Computed properties of MnRu3Sn8 (P422)

This crystal was derived from MnSn2 (I4/mcm) by replacing 75% of the Mn by Ru in an ordered pattern.

We optimised the atoms and lattice with plane-wave r2SCAN in our DFT code, keeping the symmetry. For comparison we relaxed it with PBEsol (our DFT code) and the machine-learned potential MACE-MPA-0.

Computing times, on virtual CPUs of a shared AMD EPYC server
Method | k-points | One run
r2SCAN (our DFT code) | 7×5×5 | 3.6 min on 1 CPU
PBEsol (our DFT code) | 7×5×5 | 2 min on 1 CPU
mBEEF (VASP) | 7×5×5 | not given
MS2 (VASP) | 7×5×5 | not given
MACE-MPA-0 | n/a | under 1 s on 1 CPU
PBEsol+DMFT (w2dynamics) | 6×6×6 | not given
One run is the wall time to compute the 12-atom cell from scratch, at fixed geometry with those k-points, plus any analysis of its bands, orbitals and charges, which differs between methods. DMFT's k-points and times are for primitive cells, which can have fewer atoms, and one run covers its bands and all the iterations of its loop.

r2SCAN tends to overstate a metal's moments. The formation energy's elemental references include antiferromagnetic fcc Mn. The density of states is a broadened average over interpolated bands, and can be 20% or more from the value at the Fermi level itself. Bulk MnRu3Sn8 was computed with parallel spins. At its relaxed geometry under PBEsol, the lower of two antiparallel starts ends about 20 meV per magnetic atom higher, and no other order was tried. That test may not hold for r2SCAN, which finds much larger moments.

Formation energy (eV/atom): r2SCAN gives −0.093, PBEsol gives −0.159, MACE-MPA-0 gives −0.140
Spin moment per atom (μB): r2SCAN gives 0.34, PBEsol gives 0.26
Volume per atom (Å³): r2SCAN gives 20.06, PBEsol gives 19.31, MACE-MPA-0 gives 20.06
Bulk modulus (GPa): MACE-MPA-0 gives 104
Density of states within 0.4 eV of E_F (states/eV per atom): r2SCAN gives 0.49, PBEsol gives 0.64

It has no band gap in r2SCAN. Dynamical mean-field theory (PBEsol+DMFT in w2dynamics; U = 6 eV and J = 0.76 eV on Mn d; U = 4.7 eV and J = 0.62 eV on Ru d) describes the paramagnet at 600 K. Such results depend on U and J. The paramagnet is a bad metal, in which d electrons of Mn scatter too strongly to form quasiparticles, so it has no mass enhancement. It has unscreened d moments of up to 3.5 μB.

At 0 K, r2SCAN finds it unstable, with imaginary vibration at the zone centre (down to 37i cm⁻¹).

data_MnRu3Sn8
_symmetry_space_group_name_H-M 'P422'
_symmetry_Int_Tables_number 89
_cell_length_a 6.515
_cell_length_b 6.515
_cell_length_c 5.67
_cell_angle_alpha 90
_cell_angle_beta 90
_cell_angle_gamma 90
loop_
_atom_site_label
_atom_site_fract_x
_atom_site_fract_y
_atom_site_fract_z
Ru1 0 0 0
Ru2 0.5 0.5 0.5
Ru3 0 0 0.5
Mn1 0.5 0.5 0
Sn1 0.154 0.331 0.2591